Relaxed structures: Nb3Sb

One point defect at a time was put into strained Nb3Sb: Nb-on-Sb antisite; C interstitial. The perfect cell has 32 atoms. Its lattice was held, and the atoms relaxed.

Nb3Sb (P42/mmc), under -2.4% of biaxial strain in the (001) plane, relaxed in LDA:
{"group": "P4_2/mmc", "cell": {"a": 5.078, "c": 5.291}, "sites": [["Nb", "2f", 0.5, 0.5, 0.25], ["Nb", "4j", 0, 0.2524, 0.5], ["Sb", "2c", 0, 0.5, 0]]}

A neutral Nb-on-Sb antisite in Nb3Sb (P42/mmc), under -2.4% of biaxial strain in the (001) plane, 32-atom cell, relaxed in LDA:
{"group": "Immm", "cell": {"a": 10.155, "b": 10.155, "c": 10.581}, "sites": [["Nb", "2a", 0, 0, 0], ["Nb", "8l", 0, 0.1231, 0.2499], ["Nb", "8l", 0, 0.3761, 0.2483], ["Nb", "8m", 0.2488, 0, 0.1236], ["Nb", "8m", 0.249, 0, 0.375], ["Nb", "8n", 0.1244, 0.2485, 0], ["Nb", "8n", 0.1266, 0.2517, 0.5], ["Sb", "2b", 0, 0.5, 0.5], ["Sb", "2c", 0, 0, 0.5], ["Sb", "2d", 0, 0.5, 0], ["Sb", "8k", 0.25, 0.25, 0.25]]}

A neutral C interstitial in Nb3Sb (P42/mmc), under -2.4% of biaxial strain in the (001) plane, 32-atom cell, relaxed in LDA:
33
Lattice="-5.0777 -5.0777 5.2905 5.0777 -5.0777 -5.2905 5.0777 -5.0777 5.2905" pbc="T T T"
Sb 7.59 -7.611 -2.642
Nb 3.779 -5.107 -2.609
Sb 2.532 -7.679 -2.485
Nb 5.092 -7.67 -1.283
Sb 5.102 -5.11 -0.08
Nb 2.546 -8.901 0.049
Nb 7.624 -8.94 -0.008
Nb 2.529 -6.357 0.044
Nb 2.516 -3.802 -0.003
Sb 5.034 -10.168 0.077
Sb 0.042 -10.138 0.092
Sb -0.001 -5.077 0.063
Nb -0.022 -7.633 1.363
Nb 5.051 -7.614 1.356
Nb -0.041 -2.551 1.369
Nb 3.899 -4.975 2.398
Sb 2.483 -7.697 2.634
Nb 1.246 -10.201 2.676
Nb 3.796 -10.177 2.704
Nb 6.302 -10.171 2.729
Sb 7.577 -7.654 2.663
Nb -1.268 -5.128 2.698
Nb 1.284 -5.124 2.734
Nb 5.052 -12.698 4.005
Nb -0.035 -7.63 4.011
Nb 4.966 -7.544 4.008
C 3.069 -5.647 4.008
Nb 2.55 -11.465 5.318
Nb 2.542 -8.94 5.345
Nb -2.556 -6.373 5.312
Nb 2.398 -6.477 5.618
Nb -0.026 -7.629 6.653
Nb 1.285 -10.197 7.962
